Relaxed structures: PtAu3

One point defect at a time was put into PtAu3: Pt vacancy; Au vacancy (site 2 of 3); H interstitial. The perfect cell has 32 atoms. Its lattice was held, and the atoms relaxed.

PtAu3 (C2/m), relaxed in r2SCAN:
{"group": "C2/m", "cell": {"a": 5.898, "b": 5.898, "c": 8.318, "beta": 110.76}, "sites": [["Au", "4e", 0.25, 0.25, 0], ["Au", "4h", 0, 0.2499, 0.5], ["Au", "4i", 0.1255, 0.5, 0.2512], ["Pt", "4i", 0.1246, 0, 0.249]]}

PtAu3 (C2/m), relaxed in PBEsol:
{"group": "C2/m", "cell": {"a": 5.827, "b": 5.827, "c": 8.289, "beta": 110.58}, "sites": [["Au", "4e", 0.25, 0.25, 0], ["Au", "4h", 0, 0.2499, 0.5], ["Au", "4i", 0.1254, 0.5, 0.2509], ["Pt", "4i", 0.1247, 0, 0.2493]]}

A neutral Pt vacancy in PtAu3 (C2/m), 32-atom cell, relaxed in r2SCAN:
31
Lattice="0 -8.3404 0 8.3404 0 0 -2.0851 -2.0851 7.7781" pbc="T T T"
Au 4.17 -6.224 0.035
Au 2.117 -4.171 0.035
Au 6.223 -4.168 0.037
Au 4.173 -2.118 0.037
Pt -0.001 -8.341 1.929
Pt 4.17 -8.341 1.938
Pt -0.001 -4.17 1.938
Au 2.098 -6.243 1.954
Au 6.245 -6.245 1.955
Au 2.096 -2.095 1.955
Au 6.244 -2.096 1.953
Au 2.094 -8.333 3.892
Au 6.247 -8.343 3.889
Au 0.007 -6.247 3.892
Au 4.165 -6.229 3.857
Au 2.111 -4.175 3.857
Au 6.227 -4.167 3.856
Au -0.003 -2.094 3.889
Au 4.173 -2.113 3.856
Au 0.004 -8.336 5.832
Au 4.166 -8.335 5.842
Pt 6.249 -6.249 5.811
Au 0.005 -4.174 5.842
Au 4.164 -4.177 5.813
Pt 2.092 -2.091 5.811
Pt 6.25 -2.09 5.835
Pt 2.091 -6.249 5.87
Au 0.011 -10.424 7.776
Au -2.083 -8.33 7.776
Au 6.251 -4.181 7.775
Au 4.159 -2.09 7.775

A neutral Pt vacancy in PtAu3 (C2/m), 32-atom cell, relaxed in PBEsol:
31
Lattice="0 -8.2406 0 8.2406 0 0 -2.0602 -2.0602 7.7605" pbc="T T T"
Au 0 -6.171 -0.001
Au 4.12 -6.15 0.032
Au 2.09 -4.12 0.032
Au 6.149 -4.118 0.034
Au 4.122 -2.092 0.034
Au 8.237 -2.069 0
Au 2.07 0 -0.001
Au 6.171 -0.003 0
Pt 0 -8.241 1.931
Pt 4.12 -8.241 1.937
Au 2.073 -6.168 1.945
Au 6.169 -6.169 1.948
Pt -0.001 -4.12 1.937
Au 2.072 -2.071 1.948
Au 6.169 -2.072 1.947
Au 4.116 -6.153 3.849
Au 2.088 -4.124 3.849
Au 6.152 -4.118 3.848
Au 4.122 -2.089 3.848
Au 2.068 -8.235 3.881
Au 6.172 -8.242 3.88
Au 0.006 -6.172 3.881
Au -0.002 -2.069 3.88
Au 0.004 -8.237 5.822
Au 4.116 -8.236 5.827
Pt 2.066 -6.175 5.846
Pt 6.174 -6.174 5.802
Au 0.005 -4.124 5.827
Au 4.115 -4.126 5.807
Pt 2.067 -2.066 5.802
Pt 6.175 -2.066 5.819

A neutral Au vacancy (site 2 of 3) in PtAu3 (C2/m), 32-atom cell, relaxed in r2SCAN:
{"group": "C2", "cell": {"a": 11.795, "b": 11.795, "c": 8.318, "beta": 110.76}, "sites": [["Au", "2b", 0, 0.1299, 0.5], ["Au", "2b", 0, 0.6205, 0.5], ["Au", "2b", 0, 0.8751, 0.5], ["Au", "4c", 0.0576, 0.2564, 0.2589], ["Au", "4c", 0.0638, 0.7502, 0.2525], ["Au", "4c", 0.1247, 0.6247, 0.9947], ["Au", "4c", 0.1249, 0.1253, 0.0034], ["Au", "4c", 0.1252, 0.3741, 0.0022], ["Au", "4c", 0.1254, 0.8761, 0.0004], ["Au", "4c", 0.1782, 0.4926, 0.7407], ["Au", "4c", 0.1867, 0.0007, 0.7476], ["Au", "4c", 0.2451, 0.3749, 0.4999], ["Au", "4c", 0.2493, 0.1249, 0.4974], ["Pt", "4c", 0.0631, 0.0009, 0.2506], ["Pt", "4c", 0.0634, 0.5004, 0.2495], ["Pt", "4c", 0.1881, 0.7497, 0.7484], ["Pt", "4c", 0.1886, 0.2489, 0.7521]]}

A neutral Au vacancy (site 2 of 3) in PtAu3 (C2/m), 32-atom cell, relaxed in PBEsol:
{"group": "C2", "cell": {"a": 11.654, "b": 11.654, "c": 8.289, "beta": 110.58}, "sites": [["Au", "2b", 0, 0.1297, 0.5], ["Au", "2b", 0, 0.6205, 0.5], ["Au", "2b", 0, 0.8751, 0.5], ["Au", "4c", 0.0584, 0.2554, 0.2578], ["Au", "4c", 0.0633, 0.7503, 0.252], ["Au", "4c", 0.1249, 0.1253, 0.0029], ["Au", "4c", 0.1249, 0.6247, 0.9962], ["Au", "4c", 0.125, 0.3743, 0.0014], ["Au", "4c", 0.1253, 0.8759, 0.0001], ["Au", "4c", 0.1797, 0.4939, 0.7421], ["Au", "4c", 0.1867, 0.0003, 0.7479], ["Au", "4c", 0.2452, 0.3749, 0.5], ["Au", "4c", 0.2496, 0.1249, 0.4984], ["Pt", "4c", 0.0631, 0.5001, 0.2501], ["Pt", "4c", 0.0634, 0.001, 0.2512], ["Pt", "4c", 0.188, 0.2493, 0.751], ["Pt", "4c", 0.1881, 0.7495, 0.7481]]}

A neutral H interstitial in PtAu3 (C2/m), 32-atom cell, relaxed in r2SCAN:
33
Lattice="0 -8.3404 0 8.3404 0 0 -2.0851 -2.0851 7.7781" pbc="T T T"
Au 2.057 -8.322 0.027
Au 4.131 -6.232 0.03
Au 2.077 -4.14 0.026
Au 6.23 -4.14 0.034
Au 4.137 -2.078 0.026
Au 8.316 -2.069 0.03
Au 0.016 -6.163 0.08
Au 6.146 -0.03 0.081
Pt -0.039 -8.322 1.953
Pt 4.119 -8.328 1.987
Au 2.076 -6.229 1.993
Au 6.225 -6.246 1.968
Pt -0.009 -4.137 1.976
Pt 4.153 -4.15 1.966
Au 2.068 -2.063 1.972
Au 6.224 -2.084 2.007
Au 2.032 -8.318 3.899
Au 6.219 -8.32 3.917
Au -0.028 -6.248 3.903
Au 4.149 -6.22 3.905
Au 6.243 -4.186 3.894
Au 2.076 -4.144 3.915
Au 0.001 -2.07 3.891
Au 4.137 -2.063 3.929
Au -0.031 -8.323 5.848
Au 4.076 -8.257 5.826
Au -0.004 -4.173 5.837
Pt 6.298 -2.139 5.801
Pt 2.055 -6.23 5.856
Pt 6.234 -6.232 5.865
Au 4.152 -4.155 5.852
Pt 2.047 -2.064 5.865
H 5.338 -9.52 6.732

A neutral H interstitial in PtAu3 (C2/m), 32-atom cell, relaxed in PBEsol:
33
Lattice="0 -8.2406 0 8.2406 0 0 -2.0602 -2.0602 7.7605" pbc="T T T"
Au 2.035 -8.223 0.027
Au 4.083 -6.159 0.03
Au 2.051 -4.09 0.027
Au 6.155 -4.092 0.033
Au 4.087 -2.053 0.028
Au 8.217 -2.045 0.029
Au 0.018 -6.096 0.075
Au 6.08 -0.032 0.077
Pt -0.036 -8.223 1.951
Pt 4.073 -8.229 1.984
Au 2.051 -6.156 1.985
Au 6.153 -6.172 1.961
Pt -0.011 -4.089 1.973
Pt 4.102 -4.1 1.964
Au 6.151 -2.059 2
Au 2.043 -2.039 1.967
Au 2.011 -8.219 3.892
Au 6.148 -8.221 3.908
Au -0.027 -6.172 3.894
Au 4.099 -6.147 3.895
Au 2.049 -4.096 3.906
Au 6.167 -4.135 3.886
Au 0.001 -2.044 3.884
Au 4.09 -2.04 3.919
Au -0.027 -8.223 5.837
Au 4.032 -8.162 5.813
Pt 2.03 -6.155 5.841
Pt 6.159 -6.158 5.848
Au -0.005 -4.122 5.828
Au 4.101 -4.106 5.84
Pt 6.223 -2.113 5.787
Pt 2.025 -2.041 5.849
H 5.245 -9.381 6.726
